Relaxed structures: Sr2Ag4BiSb3

In Sr2Ag4BiSb3, one Sb atom in 12 (4-fold site) was replaced by Ge or Pb. All runs used one cell of 40 atoms, in which the atoms and the lattice relaxed.

Sr2Ag4BiSb3 (P-4m2), relaxed in r2SCAN:
{"group": "P-4m2", "cell": {"a": 4.708, "c": 12.071}, "sites": [["Ag", "1a", 0, 0, 0], ["Ag", "1b", 0.5, 0.5, 0], ["Ag", "2g", 0, 0.5, 0.6441], ["Bi", "1c", 0.5, 0.5, 0.5], ["Sb", "1d", 0, 0, 0.5], ["Sb", "2g", 0, 0.5, 0.866], ["Sr", "2g", 0, 0.5, 0.2305]]}

Sr2Ag4BiSb3 (P-4m2), relaxed in PBEsol:
{"group": "P-4m2", "cell": {"a": 4.657, "c": 11.89}, "sites": [["Ag", "1a", 0, 0, 0], ["Ag", "1b", 0.5, 0.5, 0], ["Ag", "2g", 0, 0.5, 0.6443], ["Bi", "1c", 0.5, 0.5, 0.5], ["Sb", "1d", 0, 0, 0.5], ["Sb", "2g", 0, 0.5, 0.8675], ["Sr", "2g", 0, 0.5, 0.2303]]}

Sr2Ag4BiSb3 (P-4m2), relaxed in HSE06:
{"group": "P-4m2", "cell": {"a": 4.691, "c": 12.198}, "sites": [["Ag", "1a", 0, 0, 0], ["Ag", "1b", 0.5, 0.5, 0], ["Ag", "2g", 0, 0.5, 0.6453], ["Bi", "1c", 0.5, 0.5, 0.5], ["Sb", "1d", 0, 0, 0.5], ["Sb", "2g", 0, 0.5, 0.8655], ["Sr", "2g", 0, 0.5, 0.2279]]}

Ge substituting for Sb (4-fold site) in Sr2Ag4BiSb3 (P-4m2), 1 in 12, relaxed in r2SCAN:
{"group": "I-4m2", "cell": {"a": 9.336, "c": 24.255}, "sites": [["Ag", "2c", 0, 0.5, 0.25], ["Ag", "2d", 0, 0.5, 0.75], ["Ag", "4e", 0, 0, 0.251], ["Ag", "8h", 0.2487, 0.2513, 0.75], ["Ag", "8i", 0, 0.2219, 0.073], ["Ag", "8i", 0, 0.2542, 0.5704], ["Bi", "8g", 0.2439, 0.2439, 0], ["Ge", "2a", 0, 0, 0], ["Sb", "2b", 0, 0, 0.5], ["Sb", "4f", 0, 0.5, 0.0051], ["Sb", "8i", 0, 0.2498, 0.1831], ["Sb", "8i", 0, 0.2501, 0.6814], ["Sr", "8i", 0, 0.2513, 0.8643], ["Sr", "8i", 0, 0.2516, 0.3661]]}

Ge substituting for Sb (4-fold site) in Sr2Ag4BiSb3 (P-4m2), 1 in 12, relaxed in PBEsol:
{"group": "I-4m2", "cell": {"a": 9.239, "c": 23.874}, "sites": [["Ag", "2c", 0, 0.5, 0.25], ["Ag", "2d", 0, 0.5, 0.75], ["Ag", "4e", 0, 0, 0.2512], ["Ag", "8h", 0.2485, 0.2515, 0.75], ["Ag", "8i", 0, 0.2268, 0.0731], ["Ag", "8i", 0, 0.2541, 0.5705], ["Bi", "8g", 0.2443, 0.2443, 0], ["Ge", "2a", 0, 0, 0], ["Sb", "2b", 0, 0, 0.5], ["Sb", "4f", 0, 0.5, 0.0051], ["Sb", "8i", 0, 0.2495, 0.184], ["Sb", "8i", 0, 0.2504, 0.6821], ["Sr", "8i", 0, 0.2507, 0.8647], ["Sr", "8i", 0, 0.2513, 0.3658]]}

Ge substituting for Sb (4-fold site) in Sr2Ag4BiSb3 (P-4m2), 1 in 12, relaxed in HSE06:
{"group": "I-4m2", "cell": {"a": 9.308, "c": 24.497}, "sites": [["Ag", "2c", 0, 0.5, 0.25], ["Ag", "2d", 0, 0.5, 0.75], ["Ag", "4e", 0, 0, 0.2509], ["Ag", "8h", 0.249, 0.251, 0.75], ["Ag", "8i", 0, 0.225, 0.0736], ["Ag", "8i", 0, 0.2535, 0.5711], ["Bi", "8g", 0.2437, 0.2437, 0], ["Ge", "2a", 0, 0, 0], ["Sb", "2b", 0, 0, 0.5], ["Sb", "4f", 0, 0.5, 0.0043], ["Sb", "8i", 0, 0.2497, 0.1829], ["Sb", "8i", 0, 0.25, 0.6814], ["Sr", "8i", 0, 0.2511, 0.863], ["Sr", "8i", 0, 0.2517, 0.3647]]}

Pb substituting for Sb (4-fold site) in Sr2Ag4BiSb3 (P-4m2), 1 in 12, relaxed in r2SCAN:
{"group": "I-4m2", "cell": {"a": 9.396, "c": 24.297}, "sites": [["Ag", "2c", 0, 0.5, 0.25], ["Ag", "2d", 0, 0.5, 0.75], ["Ag", "4e", 0, 0, 0.2506], ["Ag", "8h", 0.2487, 0.2513, 0.75], ["Ag", "8i", 0, 0.2508, 0.5717], ["Ag", "8i", 0, 0.2566, 0.0736], ["Bi", "8g", 0.2482, 0.2482, 0], ["Pb", "2a", 0, 0, 0], ["Sb", "2b", 0, 0, 0.5], ["Sb", "4f", 0, 0.5, 0.0006], ["Sb", "8i", 0, 0.2501, 0.1837], ["Sb", "8i", 0, 0.2505, 0.6823], ["Sr", "8i", 0, 0.249, 0.8642], ["Sr", "8i", 0, 0.2494, 0.3638]]}

Pb substituting for Sb (4-fold site) in Sr2Ag4BiSb3 (P-4m2), 1 in 12, relaxed in PBEsol:
{"group": "I-4m2", "cell": {"a": 9.296, "c": 23.922}, "sites": [["Ag", "2c", 0, 0.5, 0.25], ["Ag", "2d", 0, 0.5, 0.75], ["Ag", "4e", 0, 0, 0.2505], ["Ag", "8h", 0.2489, 0.2511, 0.75], ["Ag", "8i", 0, 0.2504, 0.572], ["Ag", "8i", 0, 0.2574, 0.0737], ["Bi", "8g", 0.2486, 0.2486, 0], ["Pb", "2a", 0, 0, 0], ["Sb", "2b", 0, 0, 0.5], ["Sb", "4f", 0, 0.5, 0.0001], ["Sb", "8i", 0, 0.2501, 0.1844], ["Sb", "8i", 0, 0.2505, 0.6832], ["Sr", "8i", 0, 0.2489, 0.8644], ["Sr", "8i", 0, 0.2494, 0.3638]]}

Pb substituting for Sb (4-fold site) in Sr2Ag4BiSb3 (P-4m2), 1 in 12, relaxed in HSE06:
{"group": "I-4m2", "cell": {"a": 9.369, "c": 24.54}, "sites": [["Ag", "2c", 0, 0.5, 0.25], ["Ag", "2d", 0, 0.5, 0.75], ["Ag", "4e", 0, 0, 0.2505], ["Ag", "8h", 0.2489, 0.2511, 0.75], ["Ag", "8i", 0, 0.2501, 0.5724], ["Ag", "8i", 0, 0.2572, 0.0742], ["Bi", "8g", 0.2484, 0.2484, 0], ["Pb", "2a", 0, 0, 0], ["Sb", "2b", 0, 0, 0.5], ["Sb", "4f", 0, 0.5, 0.0003], ["Sb", "8i", 0, 0.2501, 0.1834], ["Sb", "8i", 0, 0.2505, 0.6822], ["Sr", "8i", 0, 0.249, 0.8629], ["Sr", "8i", 0, 0.2493, 0.3622]]}
